Relaxed structures: ZnSe

In ZnSe, one Zn atom in 18 was replaced by Cr or Ru. All runs used one cell of 36 atoms, in which the atoms and the lattice relaxed.

Cr substituting for Zn in ZnSe (P63mc), 1 in 18, spin-polarized, relaxed in r2SCAN:
{"group": "R3m", "cell": {"a": 11.999, "c": 19.808}, "sites": [["Cr", "3a", 0, 0, 0.8928], ["Se", "3a", 0, 0, 0.0203], ["Se", "3a", 0, 0, 0.3488], ["Se", "3a", 0, 0, 0.6814], ["Se", "9b", 0.2211, 0.4422, 0.5131], ["Se", "9b", 0.2218, 0.4436, 0.8499], ["Se", "9b", 0.2222, 0.4443, 0.1817], ["Se", "18c", 0.001, 0.3342, 0.6816], ["Zn", "3a", 0, 0, 0.2243], ["Zn", "3a", 0, 0, 0.5571], ["Zn", "9b", 0.2217, 0.4434, 0.3891], ["Zn", "9b", 0.2217, 0.4435, 0.7261], ["Zn", "9b", 0.2221, 0.4442, 0.0572], ["Zn", "18c", 0.0002, 0.3343, 0.2241]]}

Cr substituting for Zn in ZnSe (P63mc), 1 in 18, spin-polarized, relaxed in PBEsol:
{"group": "R3m", "cell": {"a": 11.921, "c": 19.683}, "sites": [["Cr", "3a", 0, 0, 0.8929], ["Se", "3a", 0, 0, 0.0189], ["Se", "3a", 0, 0, 0.3487], ["Se", "3a", 0, 0, 0.6815], ["Se", "9b", 0.2218, 0.4437, 0.8498], ["Se", "9b", 0.2221, 0.111, 0.8468], ["Se", "9b", 0.2222, 0.4443, 0.1817], ["Se", "18c", 0.001, 0.3342, 0.6816], ["Zn", "3a", 0, 0, 0.2243], ["Zn", "3a", 0, 0, 0.5572], ["Zn", "9b", 0.2217, 0.4435, 0.3893], ["Zn", "9b", 0.2219, 0.4438, 0.7259], ["Zn", "9b", 0.2221, 0.4442, 0.0572], ["Zn", "18c", 0.0011, 0.3334, 0.5574]]}

Cr substituting for Zn in ZnSe (P63mc), 1 in 18, spin-polarized, relaxed in r2SCAN+rVV10:
{"group": "R3m", "cell": {"a": 11.941, "c": 19.729}, "sites": [["Cr", "3a", 0, 0, 0.8931], ["Se", "3a", 0, 0, 0.0204], ["Se", "3a", 0, 0, 0.3487], ["Se", "3a", 0, 0, 0.6812], ["Se", "9b", 0.2212, 0.4423, 0.513], ["Se", "9b", 0.2218, 0.4436, 0.8499], ["Se", "9b", 0.2221, 0.4443, 0.1816], ["Se", "18c", 0.0011, 0.3342, 0.6815], ["Zn", "3a", 0, 0, 0.2244], ["Zn", "3a", 0, 0, 0.5571], ["Zn", "9b", 0.2217, 0.4433, 0.7262], ["Zn", "9b", 0.2217, 0.4434, 0.3891], ["Zn", "9b", 0.2221, 0.4442, 0.0572], ["Zn", "18c", 0.0002, 0.3344, 0.2241]]}

Ru substituting for Zn in ZnSe (P63mc), 1 in 18, spin-polarized, relaxed in r2SCAN:
{"group": "R3m", "cell": {"a": 11.979, "c": 19.807}, "sites": [["Ru", "3a", 0, 0, 0.8912], ["Se", "3a", 0, 0, 0.018], ["Se", "3a", 0, 0, 0.3489], ["Se", "3a", 0, 0, 0.6813], ["Se", "9b", 0.2208, 0.1104, 0.8471], ["Se", "9b", 0.2219, 0.4439, 0.8496], ["Se", "9b", 0.2221, 0.4443, 0.1817], ["Se", "18c", 0.0011, 0.3341, 0.6817], ["Zn", "3a", 0, 0, 0.2246], ["Zn", "3a", 0, 0, 0.5572], ["Zn", "9b", 0.2218, 0.1109, 0.059], ["Zn", "9b", 0.2219, 0.4438, 0.3895], ["Zn", "9b", 0.222, 0.444, 0.0572], ["Zn", "18c", 0.001, 0.3338, 0.5577]]}

Ru substituting for Zn in ZnSe (P63mc), 1 in 18, spin-polarized, relaxed in PBEsol:
{"group": "R3m", "cell": {"a": 11.902, "c": 19.677}, "sites": [["Ru", "3a", 0, 0, 0.8916], ["Se", "3a", 0, 0, 0.0164], ["Se", "3a", 0, 0, 0.3489], ["Se", "3a", 0, 0, 0.6813], ["Se", "9b", 0.2181, 0.1091, 0.8476], ["Se", "9b", 0.222, 0.444, 0.8495], ["Se", "9b", 0.2221, 0.4443, 0.1817], ["Se", "18c", 0.001, 0.3341, 0.6818], ["Zn", "3a", 0, 0, 0.2247], ["Zn", "3a", 0, 0, 0.5573], ["Zn", "9b", 0.2218, 0.1109, 0.0589], ["Zn", "9b", 0.222, 0.4439, 0.3897], ["Zn", "9b", 0.222, 0.444, 0.0573], ["Zn", "18c", 0.0014, 0.3341, 0.5576]]}

Ru substituting for Zn in ZnSe (P63mc), 1 in 18, spin-polarized, relaxed in r2SCAN+rVV10:
{"group": "R3m", "cell": {"a": 11.92, "c": 19.728}, "sites": [["Ru", "3a", 0, 0, 0.8913], ["Se", "3a", 0, 0, 0.0181], ["Se", "3a", 0, 0, 0.3488], ["Se", "3a", 0, 0, 0.6813], ["Se", "9b", 0.2209, 0.1104, 0.8469], ["Se", "9b", 0.2219, 0.4438, 0.8497], ["Se", "9b", 0.2221, 0.4442, 0.1816], ["Se", "18c", 0.0011, 0.3342, 0.6817], ["Zn", "3a", 0, 0, 0.2247], ["Zn", "3a", 0, 0, 0.5573], ["Zn", "9b", 0.2219, 0.4437, 0.3895], ["Zn", "9b", 0.2219, 0.111, 0.0592], ["Zn", "9b", 0.222, 0.444, 0.0573], ["Zn", "18c", 0.0011, 0.3338, 0.5577]]}
